Relaxed structures: Mg2Sc6CO

In Mg2Sc6CO, every C atom was replaced by B or N. Each began in the structure of Mg2Sc6CO, and the atoms and the lattice relaxed within its symmetry.

Mg2Sc6CO (Fm-3m), relaxed in WC (Quantum ESPRESSO):
{"group": "Fm-3m", "cell": {"a": 9.021}, "sites": [["C", "4a", 0, 0, 0], ["Mg", "8c", 0.25, 0.25, 0.25], ["O", "4b", 0, 0, 0.5], ["Sc", "24e", 0, 0, 0.2489]]}

Mg2Sc6CO (Fm-3m), relaxed in MS0 (VASP):
{"group": "Fm-3m", "cell": {"a": 9.135}, "sites": [["C", "4a", 0, 0, 0], ["Mg", "8c", 0.25, 0.25, 0.25], ["O", "4b", 0, 0, 0.5], ["Sc", "24e", 0, 0, 0.2494]]}

Mg2Sc6CO (Fm-3m), relaxed in AM05 (SIESTA):
{"group": "Fm-3m", "cell": {"a": 9.034}, "sites": [["C", "4a", 0, 0, 0], ["Mg", "8c", 0.25, 0.25, 0.25], ["O", "4b", 0, 0, 0.5], ["Sc", "24e", 0, 0, 0.2484]]}

Mg2Sc6BO (Fm-3m), relaxed in WC (Quantum ESPRESSO):
{"group": "Fm-3m", "cell": {"a": 9.158}, "sites": [["B", "4a", 0, 0, 0], ["Mg", "8c", 0.25, 0.25, 0.25], ["O", "4b", 0, 0, 0.5], ["Sc", "24e", 0, 0, 0.2523]]}

Mg2Sc6BO (Fm-3m), relaxed in r2SCAN (our DFT code):
{"group": "Fm-3m", "cell": {"a": 9.244}, "sites": [["B", "4a", 0, 0, 0], ["Mg", "8c", 0.25, 0.25, 0.25], ["O", "4b", 0, 0, 0.5], ["Sc", "24e", 0, 0, 0.2519]]}

Mg2Sc6BO (Fm-3m), relaxed in MS0 (VASP):
{"group": "Fm-3m", "cell": {"a": 9.283}, "sites": [["B", "4a", 0, 0, 0], ["Mg", "8c", 0.25, 0.25, 0.25], ["O", "4b", 0, 0, 0.5], ["Sc", "24e", 0, 0, 0.2527]]}

Mg2Sc6BO (Fm-3m), relaxed in HSE06 (our DFT code):
{"group": "Fm-3m", "cell": {"a": 9.242}, "sites": [["B", "4a", 0, 0, 0], ["Mg", "8c", 0.25, 0.25, 0.25], ["O", "4b", 0, 0, 0.5], ["Sc", "24e", 0, 0, 0.2516]]}

Mg2Sc6NO (Fm-3m), relaxed in WC (Quantum ESPRESSO):
{"group": "Fm-3m", "cell": {"a": 8.923}, "sites": [["Mg", "8c", 0.25, 0.25, 0.25], ["N", "4a", 0, 0, 0], ["O", "4b", 0, 0, 0.5], ["Sc", "24e", 0, 0, 0.2478]]}

Mg2Sc6NO (Fm-3m), relaxed in r2SCAN (our DFT code):
{"group": "Fm-3m", "cell": {"a": 8.994}, "sites": [["Mg", "8c", 0.25, 0.25, 0.25], ["N", "4a", 0, 0, 0], ["O", "4b", 0, 0, 0.5], ["Sc", "24e", 0, 0, 0.2477]]}

Mg2Sc6NO (Fm-3m), relaxed in MS0 (VASP):
{"group": "Fm-3m", "cell": {"a": 9.025}, "sites": [["Mg", "8c", 0.25, 0.25, 0.25], ["N", "4a", 0, 0, 0], ["O", "4b", 0, 0, 0.5], ["Sc", "24e", 0, 0, 0.2482]]}

Mg2Sc6NO (Fm-3m), relaxed in HSE06 (our DFT code):
{"group": "Fm-3m", "cell": {"a": 8.985}, "sites": [["Mg", "8c", 0.25, 0.25, 0.25], ["N", "4a", 0, 0, 0], ["O", "4b", 0, 0, 0.5], ["Sc", "24e", 0, 0, 0.2474]]}

Mg2Sc6NO (Fm-3m), relaxed in AM05 (SIESTA):
{"group": "Fm-3m", "cell": {"a": 8.944}, "sites": [["Mg", "8c", 0.25, 0.25, 0.25], ["N", "4a", 0, 0, 0], ["O", "4b", 0, 0, 0.5], ["Sc", "24e", 0, 0, 0.2476]]}
